Relaxed structures: V

In pure V, one V atom in 32 was replaced by Sc, Co or Ni. All runs used one cell of 32 atoms, in which the atoms and the lattice relaxed.

V (Im-3m), relaxed in r2SCAN+rVV10:
{"group": "Im-3m", "cell": {"a": 2.975}, "sites": [["V", "2a", 0, 0, 0]]}

Sc substituting for V in V (Im-3m), 1 in 32, relaxed in r2SCAN:
{"group": "Fm-3m", "cell": {"a": 12.008}, "sites": [["Sc", "4a", 0, 0, 0], ["V", "4b", 0, 0, 0.5], ["V", "8c", 0.25, 0.25, 0.25], ["V", "24d", 0, 0.25, 0.25], ["V", "24e", 0, 0, 0.2525], ["V", "32f", 0.1238, 0.1238, 0.3762], ["V", "32f", 0.131, 0.131, 0.131]]}

Sc substituting for V in V (Im-3m), 1 in 32, relaxed in PBEsol:
{"group": "Fm-3m", "cell": {"a": 11.908}, "sites": [["Sc", "4a", 0, 0, 0], ["V", "4b", 0, 0, 0.5], ["V", "8c", 0.25, 0.25, 0.25], ["V", "24d", 0, 0.25, 0.25], ["V", "24e", 0, 0, 0.2522], ["V", "32f", 0.1238, 0.1238, 0.3762], ["V", "32f", 0.1305, 0.1305, 0.1305]]}

Sc substituting for V in V (Im-3m), 1 in 32, relaxed in r2SCAN+rVV10:
{"group": "Fm-3m", "cell": {"a": 11.977}, "sites": [["Sc", "4a", 0, 0, 0], ["V", "4b", 0, 0, 0.5], ["V", "8c", 0.25, 0.25, 0.25], ["V", "24d", 0, 0.25, 0.25], ["V", "24e", 0, 0, 0.2523], ["V", "32f", 0.1238, 0.1238, 0.3762], ["V", "32f", 0.1308, 0.1308, 0.1308]]}

Sc substituting for V in V (Im-3m), 1 in 32, relaxed in HSE06:
{"group": "Fm-3m", "cell": {"a": 11.96}, "sites": [["Sc", "4a", 0, 0, 0], ["V", "4b", 0, 0, 0.5], ["V", "8c", 0.25, 0.25, 0.25], ["V", "24d", 0, 0.25, 0.25], ["V", "24e", 0, 0, 0.2545], ["V", "32f", 0.1216, 0.1216, 0.3784], ["V", "32f", 0.1338, 0.1338, 0.1338]]}

Sc substituting for V in V (Im-3m), 1 in 32, relaxed in HISS:
{"group": "Fm-3m", "cell": {"a": 11.94}, "sites": [["Sc", "4a", 0, 0, 0], ["V", "4b", 0, 0, 0.5], ["V", "8c", 0.25, 0.25, 0.25], ["V", "24d", 0, 0.25, 0.25], ["V", "24e", 0, 0, 0.2562], ["V", "32f", 0.1203, 0.1203, 0.3797], ["V", "32f", 0.1353, 0.1353, 0.1353]]}

Co substituting for V in V (Im-3m), 1 in 32, relaxed in r2SCAN:
{"group": "Fm-3m", "cell": {"a": 11.886}, "sites": [["Co", "4a", 0, 0, 0], ["V", "4b", 0, 0, 0.5], ["V", "8c", 0.25, 0.25, 0.25], ["V", "24d", 0, 0.25, 0.25], ["V", "24e", 0, 0, 0.2514], ["V", "32f", 0.1239, 0.1239, 0.1239], ["V", "32f", 0.1254, 0.1254, 0.3746]]}

Co substituting for V in V (Im-3m), 1 in 32, relaxed in PBEsol:
{"group": "Fm-3m", "cell": {"a": 11.797}, "sites": [["Co", "4a", 0, 0, 0], ["V", "4b", 0, 0, 0.5], ["V", "8c", 0.25, 0.25, 0.25], ["V", "24d", 0, 0.25, 0.25], ["V", "24e", 0, 0, 0.2509], ["V", "32f", 0.124, 0.124, 0.124], ["V", "32f", 0.1254, 0.1254, 0.3746]]}

Co substituting for V in V (Im-3m), 1 in 32, relaxed in r2SCAN+rVV10:
{"group": "Fm-3m", "cell": {"a": 11.857}, "sites": [["Co", "4a", 0, 0, 0], ["V", "4b", 0, 0, 0.5], ["V", "8c", 0.25, 0.25, 0.25], ["V", "24d", 0, 0.25, 0.25], ["V", "24e", 0, 0, 0.2513], ["V", "32f", 0.1238, 0.1238, 0.1238], ["V", "32f", 0.1255, 0.1255, 0.3745]]}

Co substituting for V in V (Im-3m), 1 in 32, relaxed in HSE06:
{"group": "Fm-3m", "cell": {"a": 11.819}, "sites": [["Co", "4a", 0, 0, 0], ["V", "4b", 0, 0, 0.5], ["V", "8c", 0.25, 0.25, 0.25], ["V", "24d", 0, 0.25, 0.25], ["V", "24e", 0, 0, 0.254], ["V", "32f", 0.124, 0.124, 0.124], ["V", "32f", 0.1253, 0.1253, 0.3747]]}

Co substituting for V in V (Im-3m), 1 in 32, relaxed in HISS:
{"group": "Fm-3m", "cell": {"a": 11.777}, "sites": [["Co", "4a", 0, 0, 0], ["V", "4b", 0, 0, 0.5], ["V", "8c", 0.25, 0.25, 0.25], ["V", "24d", 0, 0.25, 0.25], ["V", "24e", 0, 0, 0.2573], ["V", "32f", 0.1237, 0.1237, 0.1237], ["V", "32f", 0.1254, 0.1254, 0.3746]]}

Ni substituting for V in V (Im-3m), 1 in 32, relaxed in r2SCAN:
{"group": "Fm-3m", "cell": {"a": 11.894}, "sites": [["Ni", "4a", 0, 0, 0], ["V", "4b", 0, 0, 0.5], ["V", "8c", 0.25, 0.25, 0.25], ["V", "24d", 0, 0.25, 0.25], ["V", "24e", 0, 0, 0.2508], ["V", "32f", 0.1252, 0.1252, 0.3749], ["V", "32f", 0.1255, 0.1255, 0.1255]]}

Ni substituting for V in V (Im-3m), 1 in 32, relaxed in PBEsol:
{"group": "Fm-3m", "cell": {"a": 11.805}, "sites": [["Ni", "4a", 0, 0, 0], ["V", "4b", 0, 0, 0.5], ["V", "8c", 0.25, 0.25, 0.25], ["V", "24d", 0, 0.25, 0.25], ["V", "24e", 0, 0, 0.2504], ["V", "32f", 0.1252, 0.1252, 0.3748], ["V", "32f", 0.1254, 0.1254, 0.1254]]}

Ni substituting for V in V (Im-3m), 1 in 32, relaxed in r2SCAN+rVV10:
{"group": "Fm-3m", "cell": {"a": 11.865}, "sites": [["Ni", "4a", 0, 0, 0], ["V", "4b", 0, 0, 0.5], ["V", "8c", 0.25, 0.25, 0.25], ["V", "24d", 0, 0.25, 0.25], ["V", "24e", 0, 0, 0.2507], ["V", "32f", 0.1252, 0.1252, 0.3748], ["V", "32f", 0.1254, 0.1254, 0.1254]]}

Ni substituting for V in V (Im-3m), 1 in 32, relaxed in HSE06:
{"group": "Fm-3m", "cell": {"a": 11.831}, "sites": [["Ni", "4a", 0, 0, 0], ["V", "4b", 0, 0, 0.5], ["V", "8c", 0.25, 0.25, 0.25], ["V", "24d", 0, 0.25, 0.25], ["V", "24e", 0, 0, 0.253], ["V", "32f", 0.1245, 0.1245, 0.3755], ["V", "32f", 0.1264, 0.1264, 0.1264]]}

Ni substituting for V in V (Im-3m), 1 in 32, relaxed in HISS:
{"group": "Fm-3m", "cell": {"a": 11.791}, "sites": [["Ni", "4a", 0, 0, 0], ["V", "4b", 0, 0, 0.5], ["V", "8c", 0.25, 0.25, 0.25], ["V", "24d", 0, 0.25, 0.25], ["V", "24e", 0, 0, 0.2555], ["V", "32f", 0.124, 0.124, 0.376], ["V", "32f", 0.1267, 0.1267, 0.1267]]}
